Relaxed structures from a DFT study of interstitial As in ZrO2 (Pca21)

They can include metastable forms and reference structures, such as a clean host or a free molecule. Learned potentials proposed many of the starting structures, and made any amorphous part.

A periodic cell (AsO128Zr64, charge +3), relaxed in r2SCAN:
193
Lattice="0 10.1442 10.1948 0 10.1442 -10.1948 -10.5722 10.1442 0" pbc="T T T"
O -1.2 10.338 -8.873
O -3.862 15.019 -8.916
O -6.507 15.403 -8.907
O -9.143 20.108 -8.922
O -1.918 13.039 -8.38
O -7.212 18.115 -8.364
Zr -8.074 16.409 -7.659
Zr -0.126 8.979 -7.62
Zr -2.772 11.342 -7.626
Zr -5.422 14.039 -7.63
O -4.033 15.03 -6.37
O -6.665 15.447 -6.364
O -9.33 20.124 -6.362
O -1.396 10.355 -6.345
O -3.358 17.386 -5.859
O -0.651 8.014 -5.761
O -3.317 12.34 -5.804
O -0.687 13.047 -5.814
O -5.954 13.08 -5.78
O -8.609 17.413 -5.826
O -5.974 18.125 -5.796
O -8.614 22.498 -5.819
Zr -2.454 8.969 -5.088
Zr -5.082 11.341 -5.096
Zr -2.455 14.045 -5.098
Zr -7.699 14.127 -5.079
Zr -10.354 16.438 -5.11
Zr -5.117 16.401 -5.111
Zr -7.76 19.126 -5.097
Zr -10.394 21.486 -5.088
O -1.23 5.292 -3.823
O -3.814 9.979 -3.808
O -6.417 10.33 -3.805
O -1.192 10.353 -3.798
O -3.861 15.034 -3.821
O -9.132 15.051 -3.816
O -6.501 15.422 -3.821
O -1.197 15.409 -3.818
O -9.126 20.115 -3.807
O -3.833 20.139 -3.79
O -6.49 20.481 -3.808
O -9.136 25.193 -3.818
O -1.924 13.048 -3.251
O -7.209 13.061 -3.265
O -9.849 17.414 -3.263
O -4.538 17.441 -3.311
O -1.918 18.031 -3.253
O -7.214 18.107 -3.261
O -9.849 22.488 -3.253
O -7.213 23.177 -3.266
O -1.926 7.986 -3.229
O -4.557 12.34 -3.243
Zr -0.127 3.895 -2.562
Zr -5.424 14.031 -2.551
Zr -2.796 6.313 -2.501
Zr -5.399 8.981 -2.534
Zr -0.143 8.98 -2.549
Zr -2.776 11.339 -2.539
Zr -0.151 14.033 -2.545
Zr -8.086 16.418 -2.537
Zr -2.802 16.351 -2.532
Zr -5.465 19.088 -2.544
Zr -8.087 21.483 -2.529
Zr -8.003 11.409 -2.445
O -1.402 5.258 -1.279
O -4.044 9.965 -1.26
O -9.356 15.016 -1.276
O -4.059 15.015 -1.265
O -6.7 15.403 -1.271
O -1.411 15.397 -1.265
O -9.352 20.106 -1.253
O -6.721 20.474 -1.258
O -9.333 25.179 -1.272
O -6.692 10.329 -1.245
O -1.401 10.346 -1.245
O -4.114 20.098 -1.218
O -1.465 20.442 -1.169
O -0.746 2.842 -0.803
O -3.346 7.265 -0.694
O -5.989 7.96 -0.714
O -0.702 7.956 -0.715
O -3.337 12.321 -0.672
O -8.645 12.354 -0.697
O -6.015 13.007 -0.742
O -0.686 13.039 -0.688
O -8.638 17.39 -0.709
O -3.35 17.398 -0.72
O -6.008 18.087 -0.737
O -0.721 18.081 -0.69
O -8.629 22.472 -0.678
O -6.004 23.188 -0.712
O -8.65 27.576 -0.743
O -3.39 22.494 -0.644
Zr -2.459 3.922 0.007
Zr -5.132 6.265 0.016
Zr -7.757 8.956 0.015
Zr -2.457 8.965 -0.008
Zr -10.424 11.327 0.018
Zr -5.126 11.327 -0.004
Zr -2.469 14.026 0.014
Zr -7.761 14.062 0.009
Zr -10.409 16.404 -0.003
Zr -5.123 16.396 -0.015
Zr -7.777 19.089 -0.008
Zr -10.402 21.477 0.022
Zr -5.162 21.505 0.038
Zr -7.761 24.191 -0.003
Zr -10.391 26.526 0.005
Zr -2.502 19.078 0.068
O -1.216 5.261 1.268
O -3.88 9.925 1.267
O -1.23 10.342 1.312
O -6.501 10.351 1.295
O -3.873 15.025 1.278
O -9.145 15.05 1.276
O -6.506 15.425 1.276
O -1.226 15.416 1.263
O -9.154 20.093 1.285
O -3.859 20.127 1.298
O -6.51 20.47 1.262
O -9.148 25.179 1.27
O -4.577 7.257 1.848
O -1.915 7.954 1.829
O -9.854 12.349 1.817
O -4.577 12.338 1.838
O -7.209 13.051 1.833
O -9.864 17.422 1.847
O -4.553 17.439 1.788
O -7.203 18.119 1.843
O -7.2 23.173 1.832
O -9.854 27.549 1.833
O -1.907 13.029 1.869
O -1.917 18.132 1.865
O -9.825 22.473 1.907
O -4.592 22.464 1.876
Zr -8.004 21.438 2.449
Zr -2.801 6.234 2.519
Zr -8.082 11.336 2.547
Zr -2.861 11.305 2.45
Zr -5.465 14.047 2.533
Zr -0.129 14.07 2.513
Zr -8.076 16.412 2.544
Zr -2.816 16.447 2.495
Zr -5.396 19.14 2.524
Zr -0.143 3.896 2.559
Zr -0.195 8.931 2.567
Zr -5.448 8.973 2.569
O -1.403 5.287 3.824
O -4.119 10.041 3.844
O -1.592 10.28 3.844
O -6.721 10.354 3.848
O -9.335 15.038 3.828
O -4.064 15.079 3.803
O -6.692 15.412 3.83
O -1.366 15.584 3.77
O -9.168 20.026 3.815
O -4.019 20.089 3.838
O -6.621 20.481 3.805
O -9.271 25.161 3.817
O -5.907 18.089 4.333
O -0.693 7.99 4.407
O -3.185 12.415 4.425
O -5.925 13.055 4.391
O -0.641 13.358 4.434
O -8.594 17.384 4.394
O -3.307 17.376 4.413
O -8.408 22.364 4.451
Zr -2.523 14.407 5.032
Zr -5.15 11.343 5.143
Zr -7.756 14.041 5.101
Zr -10.39 16.398 5.095
Zr -5.125 16.412 5.124
Zr -7.581 18.997 5.073
As -9.596 21.266 5.082
Zr -2.536 8.816 5.176
Zr -1.392 11.771 5.283
O -8.951 20.179 6.327
O -3.87 15.077 6.401
O -6.495 15.409 6.387
O -1.254 10.238 6.55
O -1.985 12.977 6.848
O -4.558 17.429 6.929
O -9.826 17.451 6.91
O -7.165 18.084 6.901
O -9.837 22.489 6.886
O -4.587 12.332 6.988
Zr -8.076 16.401 7.645
Zr -5.454 14.043 7.665
Zr -0.17 8.889 7.751
Zr -2.909 11.286 7.862
O -4.057 15.036 8.937
O -6.706 15.418 8.933
O -9.355 20.129 8.894

A periodic cell (AsO128Zr64, charge +5), relaxed in r2SCAN:
193
Lattice="0 10.1442 10.1948 0 10.1442 -10.1948 -10.5722 10.1442 0" pbc="T T T"
O -9.213 20.153 -8.958
O -1.207 10.38 -8.913
O -3.892 15.03 -8.912
O -6.537 15.444 -8.946
O -2.077 12.917 -8.512
O -7.266 18.166 -8.366
Zr -0.208 8.938 -7.663
Zr -5.49 14.038 -7.67
Zr -8.108 16.409 -7.67
Zr -2.89 11.245 -7.643
O -1.465 10.316 -6.369
O -6.765 15.404 -6.386
O -9.363 20.188 -6.382
O -4.178 15.03 -6.34
O -1.653 15.366 -6.298
O -3.421 12.323 -5.868
O -6.059 12.998 -5.852
O -3.425 17.461 -5.869
O -0.732 7.962 -5.84
O -0.888 12.944 -5.813
O -8.669 17.435 -5.843
O -6.029 18.108 -5.833
Zr -2.493 8.982 -5.087
Zr -5.158 11.342 -5.116
Zr -7.791 14.043 -5.112
Zr -10.429 16.404 -5.112
Zr -5.168 16.419 -5.105
Zr -7.774 19.063 -5.062
Zr -10.485 21.453 -5.108
Zr -2.639 13.97 -4.981
O -1.198 5.29 -3.807
O -3.87 9.992 -3.81
O -6.523 10.335 -3.826
O -1.2 10.38 -3.822
O -9.157 15.04 -3.807
O -3.886 15.083 -3.776
O -6.523 15.417 -3.841
O -1.23 15.381 -3.797
O -9.192 20.136 -3.831
O -3.85 20.123 -3.825
O -6.519 20.509 -3.816
O -9.572 22.695 -3.606
O -4.514 12.416 -3.355
O -1.917 8.002 -3.279
O -1.862 12.99 -3.254
O -7.21 13.055 -3.253
O -9.854 17.433 -3.301
O -4.571 17.439 -3.289
O -7.223 18.134 -3.267
O -1.919 18.095 -3.316
O -7.083 23.118 -3.013
Zr -0.145 3.909 -2.553
Zr -0.159 8.962 -2.56
Zr -8.098 11.366 -2.555
Zr -5.432 14.072 -2.577
Zr -0.154 14.058 -2.552
Zr -8.104 16.43 -2.575
Zr -5.412 19.122 -2.55
Zr -2.735 6.304 -2.522
Zr -5.451 9.024 -2.534
Zr -2.806 11.331 -2.526
Zr -2.807 16.444 -2.527
Zr -8.101 21.39 -2.502
O -1.387 5.288 -1.268
O -4.066 9.973 -1.273
O -6.713 10.344 -1.277
O -1.418 10.323 -1.276
O -1.4 15.412 -1.278
O -6.677 15.459 -1.32
O -9.355 20.124 -1.283
O -4.036 20.13 -1.277
O -6.682 20.513 -1.271
O -9.332 25.19 -1.311
O -9.327 15.049 -1.217
O -4.06 15.035 -1.242
O -6.023 7.971 -0.752
O -5.997 13.02 -0.763
O -0.696 13.02 -0.786
O -8.657 17.434 -0.75
O -5.98 18.119 -0.76
O -8.663 22.495 -0.769
O -3.385 22.535 -0.798
O -8.649 27.576 -0.787
O -0.723 2.911 -0.718
O -3.357 7.286 -0.711
O -0.709 7.94 -0.742
O -3.361 12.345 -0.737
O -8.652 12.355 -0.704
O -3.333 17.425 -0.735
O -0.712 18.117 -0.746
O -5.933 23.255 -0.636
Zr -7.678 14.078 -0.171
Zr -2.527 3.931 -0.077
Zr -10.452 11.337 -0.087
Zr -7.756 19.143 -0.058
Zr -5.149 6.27 -0.022
Zr -7.78 8.947 -0.039
Zr -2.488 8.977 -0.003
Zr -5.103 11.331 -0.025
Zr -2.47 14.055 -0.007
Zr -5.109 16.421 0.009
Zr -10.405 16.462 0.004
Zr -2.469 19.117 -0.027
Zr -10.418 21.499 0.025
Zr -5.124 21.509 0.003
Zr -7.763 24.197 -0.036
Zr -10.42 26.543 -0.018
O -9.157 25.187 1.25
O -1.28 5.304 1.28
O -3.868 9.968 1.269
O -6.503 10.335 1.263
O -1.223 10.331 1.271
O -3.788 15.017 1.335
O -6.353 15.292 1.254
O -1.208 15.425 1.279
O -9.145 20.097 1.272
O -3.881 20.08 1.262
O -6.515 20.496 1.271
O -8.873 15.007 1.383
O -7.155 18.116 1.653
O -4.627 7.275 1.8
O -1.929 7.957 1.801
O -4.625 12.335 1.8
O -7.285 12.964 1.832
O -1.917 13.006 1.771
O -9.807 17.401 1.825
O -4.549 17.426 1.785
O -1.94 18.126 1.81
O -4.628 22.442 1.849
O -9.87 22.473 1.832
O -7.262 23.187 1.802
O -9.865 27.583 1.782
O -9.784 12.672 1.97
Zr -2.901 6.328 2.546
Zr -0.183 8.99 2.534
Zr -8.032 11.049 2.504
Zr -2.799 11.338 2.532
Zr -0.176 14.039 2.54
Zr -2.813 16.429 2.549
Zr -5.449 19.109 2.489
Zr -8.091 21.486 2.544
Zr -0.734 3.866 2.625
Zr -5.432 8.954 2.557
Zr -5.349 14.012 2.603
As -8.559 13.845 2.739
Zr -8.021 16.698 2.654
O -7.281 14.866 3.563
O -9.682 14.924 3.68
O -4.071 9.988 3.815
O -6.727 10.305 3.842
O -1.433 10.335 3.813
O -1.489 15.397 3.836
O -9.375 20.079 3.832
O -4.123 20.063 3.837
O -6.725 20.373 3.829
O -9.387 25.193 3.817
O -4.217 15.137 3.884
O -8.575 12.567 4.054
O -6.239 17.756 4.072
O -0.769 7.92 4.319
O -3.38 12.413 4.286
O -0.724 13.038 4.37
O -8.744 17.384 4.402
O -3.392 17.471 4.376
O -8.648 22.464 4.379
O -5.997 13.012 4.495
Zr -2.501 8.977 5.082
Zr -5.096 11.333 5.107
Zr -2.487 14.038 5.128
Zr -10.52 16.426 5.125
Zr -7.816 19.131 5.111
Zr -10.421 21.495 5.086
Zr -5.068 16.525 5.229
Zr -7.778 13.812 5.547
O -9.139 15.133 6.327
O -6.48 15.32 6.27
O -1.219 10.338 6.364
O -3.811 15.094 6.42
O -9.141 20.11 6.375
O -7.131 18.049 6.805
O -4.51 12.376 6.878
O -1.904 13.052 6.916
O -9.866 17.445 6.881
O -4.524 17.478 6.938
O -9.863 22.484 6.933
Zr -0.165 8.978 7.628
Zr -2.792 11.342 7.631
Zr -8.086 16.448 7.628
Zr -5.324 14.045 7.691
O -1.399 10.369 8.919
O -4.027 15.086 8.932
O -6.678 15.44 8.86
O -9.357 20.126 8.905

A periodic cell (AsO128Zr64, charge -2, atomic moments summing to 0.6 μB), relaxed in r2SCAN:
193
Lattice="0 10.1442 10.1948 0 10.1442 -10.1948 -10.5722 10.1442 0" pbc="T T T"
O -1.186 10.261 -8.989
O -3.847 15.039 -8.956
O -6.488 15.409 -8.958
O -9.128 20.101 -8.918
O -1.875 12.981 -8.423
O -7.213 18.101 -8.348
Zr -2.786 11.206 -7.888
Zr -0.129 8.95 -7.652
Zr -5.459 14.002 -7.745
Zr -8.071 16.38 -7.667
O -1.32 10.392 -6.45
O -6.448 12.696 -6.444
O -3.973 14.98 -6.406
O -6.645 15.386 -6.413
O -9.304 20.073 -6.382
O -0.708 7.967 -5.842
O -0.638 13.144 -5.757
O -8.626 17.386 -5.822
O -3.343 17.375 -5.824
O -5.977 18.058 -5.786
O -8.615 22.452 -5.822
As -3.377 12.11 -5.553
Zr -10.398 21.483 -5.152
Zr -2.508 9.002 -5.149
Zr -7.689 14.108 -5.051
Zr -5.111 16.296 -5.08
Zr -10.411 16.395 -5.124
Zr -7.751 19.084 -5.1
Zr -2.328 14.321 -5.012
Zr -5.703 11.717 -4.743
O -5.549 13.792 -4.615
O -1.258 10.356 -3.875
O -9.185 20.114 -3.854
O -3.874 20.095 -3.873
O -1.23 5.28 -3.834
O -3.987 9.873 -3.848
O -9.187 15.006 -3.825
O -3.744 15.181 -3.76
O -1.114 15.487 -3.764
O -6.669 15.662 -3.755
O -6.511 20.502 -3.836
O -9.118 25.179 -3.835
O -6.691 10.273 -3.701
O -9.9 17.419 -3.289
O -1.95 18.135 -3.279
O -9.888 22.468 -3.295
O -7.231 23.173 -3.299
O -1.957 7.988 -3.249
O -7.3 12.938 -3.248
O -4.596 17.428 -3.248
O -7.306 18.21 -3.199
O -1.957 13.151 -3.081
O -4.766 12.168 -2.787
Zr -0.177 3.898 -2.566
Zr -2.797 6.267 -2.575
Zr -5.433 8.951 -2.559
Zr -0.196 9.004 -2.58
Zr -2.865 11.347 -2.613
Zr -5.47 19.1 -2.573
Zr -8.101 21.467 -2.587
Zr -8.194 11.269 -2.492
Zr -0.134 14.001 -2.508
Zr -5.482 14.104 -2.541
Zr -8.156 16.457 -2.531
Zr -2.769 16.47 -2.472
O -4.076 20.111 -1.351
O -1.428 5.259 -1.278
O -4.029 9.916 -1.28
O -1.415 10.374 -1.316
O -9.374 15.046 -1.268
O -4.074 15.036 -1.26
O -6.734 15.402 -1.27
O -9.354 20.106 -1.283
O -6.729 20.496 -1.257
O -9.35 25.214 -1.292
O -6.717 10.329 -1.23
O -1.415 15.414 -1.239
O -0.721 18.061 -0.789
O -8.663 22.517 -0.822
O -3.338 22.459 -0.766
O -5.976 23.178 -0.837
O -0.699 2.892 -0.727
O -3.319 7.25 -0.706
O -5.971 7.963 -0.696
O -0.698 7.976 -0.733
O -8.647 12.319 -0.675
O -8.646 17.417 -0.665
O -3.37 17.404 -0.688
O -5.989 18.105 -0.714
O -8.623 27.552 -0.717
O -3.283 12.283 -0.618
O -6.014 13.08 -0.621
O -0.643 13.072 -0.626
Zr -5.107 11.344 -0.064
Zr -2.461 19.093 -0.066
Zr -5.156 21.47 -0.062
Zr -7.754 24.196 -0.105
Zr -2.483 3.869 -0.022
Zr -5.09 6.255 -0.044
Zr -7.743 8.95 0.015
Zr -2.464 8.989 -0.035
Zr -10.411 11.348 -0.005
Zr -7.77 14.035 0.005
Zr -2.47 14.022 0
Zr -10.429 16.418 0.009
Zr -5.145 16.404 0.013
Zr -7.765 19.132 0.032
Zr -10.358 21.475 0.015
Zr -10.404 26.54 -0.003
O -3.893 20.059 1.117
O -9.122 25.171 1.249
O -1.226 5.248 1.278
O -3.855 9.947 1.258
O -6.476 10.338 1.286
O -1.199 10.346 1.252
O -9.165 15.028 1.275
O -3.85 15.028 1.278
O -6.515 15.401 1.27
O -1.204 15.41 1.288
O -9.114 20.131 1.287
O -6.467 20.492 1.331
O -7.182 23.135 1.519
O -4.499 22.504 1.689
O -4.568 7.252 1.818
O -1.915 7.979 1.831
O -4.587 12.319 1.831
O -9.87 17.407 1.848
O -7.216 18.082 1.816
O -1.914 18.084 1.784
O -9.839 27.539 1.821
O -9.864 12.309 1.852
O -7.247 13.048 1.864
O -1.918 13.04 1.856
O -4.585 17.375 1.863
O -9.792 22.485 1.891
Zr -0.151 3.881 2.544
Zr -2.804 6.274 2.506
Zr -5.432 8.947 2.544
Zr -0.118 9.004 2.538
Zr -8.059 11.313 2.54
Zr -2.807 11.33 2.508
Zr -5.439 14.024 2.529
Zr -0.14 14.034 2.535
Zr -8.072 16.386 2.518
Zr -2.796 16.411 2.55
Zr -5.439 19.105 2.589
Zr -7.951 21.618 2.674
O -3.813 19.811 3.585
O -1.322 5.386 3.808
O -4.049 9.943 3.794
O -6.685 10.307 3.824
O -1.42 10.344 3.792
O -9.302 15.022 3.808
O -4.051 14.997 3.811
O -6.684 15.406 3.805
O -1.393 15.407 3.816
O -9.331 20.134 3.833
O -9.312 25.175 3.804
O -6.702 20.39 3.924
O -8.608 17.396 4.345
O -0.665 8.013 4.41
O -3.337 12.318 4.358
O -5.981 13.023 4.361
O -0.703 13.046 4.38
O -5.982 18.069 4.399
O -3.295 17.319 4.457
O -8.683 22.495 4.544
Zr -2.487 8.958 5.051
Zr -5.113 11.316 5.065
Zr -7.753 14.035 5.067
Zr -2.477 14.033 5.069
Zr -10.335 16.439 5.068
Zr -5.101 16.386 5.085
Zr -7.786 19.078 5.111
Zr -10.43 21.478 5.09
O -1.264 10.343 6.345
O -6.499 15.389 6.338
O -3.851 15.013 6.357
O -9.223 20.068 6.379
O -4.572 12.33 6.875
O -1.95 13.046 6.91
O -9.829 17.435 6.899
O -7.202 18.062 6.916
O -4.606 17.348 6.98
O -9.943 22.422 7.009
Zr -0.181 8.972 7.601
Zr -2.816 11.321 7.595
Zr -5.43 14.036 7.589
Zr -8.081 16.401 7.624
O -1.422 10.337 8.888
O -4.052 15.017 8.895
O -6.677 15.434 8.877
O -9.383 20.075 8.947

A periodic cell (AsO128Zr64, atomic moments summing to 0.7 μB), relaxed in r2SCAN:
193
Lattice="0 10.1442 10.1948 0 10.1442 -10.1948 -10.5722 10.1442 0" pbc="T T T"
O -1.212 10.317 -8.951
O -6.514 15.37 -8.858
O -9.169 20.102 -8.946
O -3.768 14.937 -8.818
O -1.887 12.993 -8.389
O -7.398 18.234 -8.065
Zr -0.153 8.959 -7.676
Zr -2.778 11.3 -7.71
Zr -5.434 13.995 -7.597
Zr -8.115 16.397 -7.607
O -1.409 10.331 -6.4
O -9.336 20.097 -6.4
O -4.038 15.006 -6.33
O -6.715 15.411 -6.349
O -3.333 12.365 -5.878
O -0.693 7.96 -5.834
O -0.694 13.018 -5.827
O -5.995 13.082 -5.787
O -5.943 18.125 -5.774
O -8.621 22.478 -5.833
O -3.263 17.34 -5.699
O -8.645 17.357 -5.744
Zr -5.073 11.395 -5.265
Zr -2.451 8.941 -5.151
Zr -7.741 19.093 -5.162
Zr -7.794 14.048 -5.092
Zr -2.46 14.052 -5.108
Zr -10.429 16.394 -5.1
Zr -5.11 16.399 -5.107
Zr -10.391 21.464 -5.123
O -3.779 10.084 -3.972
O -6.655 10.578 -4.016
O -9.132 20.084 -3.86
O -3.876 20.103 -3.859
O -6.508 20.473 -3.866
O -1.246 5.273 -3.818
O -1.19 10.323 -3.844
O -9.174 15.031 -3.832
O -3.861 14.996 -3.807
O -6.503 15.417 -3.825
O -1.208 15.419 -3.826
O -9.133 25.164 -3.838
O -1.952 7.954 -3.274
O -4.629 12.271 -3.264
O -1.938 13.05 -3.292
O -9.889 17.379 -3.253
O -7.237 18.107 -3.28
O -1.938 18.126 -3.256
O -9.864 22.474 -3.29
O -7.2 23.155 -3.315
O -7.278 13.101 -3.219
O -4.586 17.38 -3.249
Zr -5.423 9.453 -2.864
Zr -0.167 3.909 -2.573
Zr -0.143 8.953 -2.578
Zr -8.158 11.361 -2.599
Zr -2.745 11.367 -2.575
Zr -5.454 14.023 -2.566
Zr -0.144 14.049 -2.565
Zr -8.083 16.401 -2.571
Zr -2.804 16.399 -2.571
Zr -5.458 19.098 -2.594
Zr -8.08 21.458 -2.606
Zr -2.792 6.254 -2.513
As -5.686 7.333 -1.744
O -4.048 9.973 -1.365
O -6.682 10.303 -1.352
O -1.397 5.268 -1.282
O -1.405 10.338 -1.302
O -9.344 15.015 -1.287
O -4.073 15.017 -1.276
O -6.706 15.402 -1.283
O -1.445 15.401 -1.28
O -9.342 20.093 -1.311
O -4.056 20.075 -1.321
O -6.704 20.463 -1.324
O -9.416 25.215 -1.282
O -6.866 25.314 -1.277
O -0.685 2.883 -0.753
O -0.712 13.019 -0.755
O -8.647 22.459 -0.77
O -0.684 7.971 -0.727
O -8.63 12.318 -0.731
O -3.339 12.327 -0.743
O -5.985 13.02 -0.717
O -8.624 17.389 -0.738
O -3.331 17.386 -0.724
O -5.983 18.099 -0.743
O -0.671 18.108 -0.737
O -3.309 22.417 -0.69
O -5.979 23.113 -0.698
O -8.561 27.564 -0.711
O -3.266 7.211 -0.618
Zr -2.432 3.846 -0.015
Zr -7.779 8.997 0.044
Zr -2.463 8.969 -0.033
Zr -10.408 11.321 -0.032
Zr -5.113 11.32 -0.034
Zr -7.759 14.03 -0.026
Zr -2.484 14.033 -0.02
Zr -10.396 16.397 -0.022
Zr -5.122 16.395 -0.028
Zr -7.763 19.103 -0.048
Zr -2.467 19.093 -0.048
Zr -5.112 21.435 -0.037
Zr -10.411 21.461 -0.044
Zr -7.819 24.112 0.033
Zr -10.422 26.546 -0.004
O -5.93 7.977 0.179
Zr -4.983 6.1 0.293
O -3.881 9.93 1.222
O -1.227 10.331 1.247
O -6.551 10.404 1.24
O -9.158 20.096 1.234
O -3.849 20.077 1.224
O -6.513 20.465 1.21
O -1.181 5.244 1.278
O -9.131 15.026 1.257
O -3.858 15.013 1.271
O -6.494 15.402 1.26
O -1.223 15.398 1.264
O -9.161 25.175 1.276
O -1.94 7.968 1.831
O -9.846 12.323 1.801
O -4.575 12.32 1.797
O -1.933 13.015 1.811
O -7.227 13.054 1.833
O -9.865 17.401 1.798
O -4.578 17.386 1.806
O -7.225 18.1 1.787
O -1.932 18.097 1.806
O -9.855 22.498 1.77
O -9.887 27.532 1.827
O -4.59 22.429 1.866
O -7.202 23.154 1.859
O -4.531 7.121 2.115
Zr -0.124 3.87 2.536
Zr -5.49 8.914 2.468
Zr -0.162 8.955 2.511
Zr -8.076 11.336 2.53
Zr -2.818 11.307 2.517
Zr -5.444 14.024 2.524
Zr -0.179 14.028 2.534
Zr -8.084 16.398 2.513
Zr -2.807 16.398 2.521
Zr -5.442 19.105 2.479
Zr -8.103 21.464 2.503
Zr -2.71 6.258 2.625
O -4.034 20.088 3.749
O -6.669 20.508 3.722
O -1.365 5.239 3.842
O -4.061 9.922 3.771
O -6.67 10.347 3.787
O -1.418 10.338 3.795
O -9.326 15.025 3.81
O -4.074 15.025 3.828
O -6.699 15.422 3.817
O -1.443 15.406 3.821
O -9.366 20.132 3.77
O -9.37 25.174 3.819
O -0.699 7.955 4.35
O -8.659 17.423 4.302
O -3.35 17.406 4.338
O -5.992 18.129 4.302
O -3.347 12.325 4.353
O -5.98 13.033 4.352
O -0.726 13.051 4.375
O -8.642 22.489 4.351
Zr -5.142 16.42 5.039
Zr -7.796 19.135 4.989
Zr -2.482 8.969 5.078
Zr -5.119 11.311 5.052
Zr -7.743 14.03 5.084
Zr -2.511 14.041 5.101
Zr -10.379 16.403 5.082
Zr -10.433 21.477 5.055
O -1.25 10.356 6.343
O -9.212 20.112 6.322
O -3.881 15.109 6.405
O -6.486 15.447 6.387
O -7.283 18.216 6.719
O -4.558 17.596 6.793
O -4.576 12.345 6.915
O -1.955 13.051 6.928
O -9.864 17.404 6.914
O -9.891 22.488 6.895
Zr -0.165 8.979 7.601
Zr -2.817 11.328 7.619
Zr -8.104 16.422 7.636
Zr -5.467 14.028 7.69
O -1.407 10.333 8.89
O -9.343 20.11 8.89
O -4.005 14.918 8.991
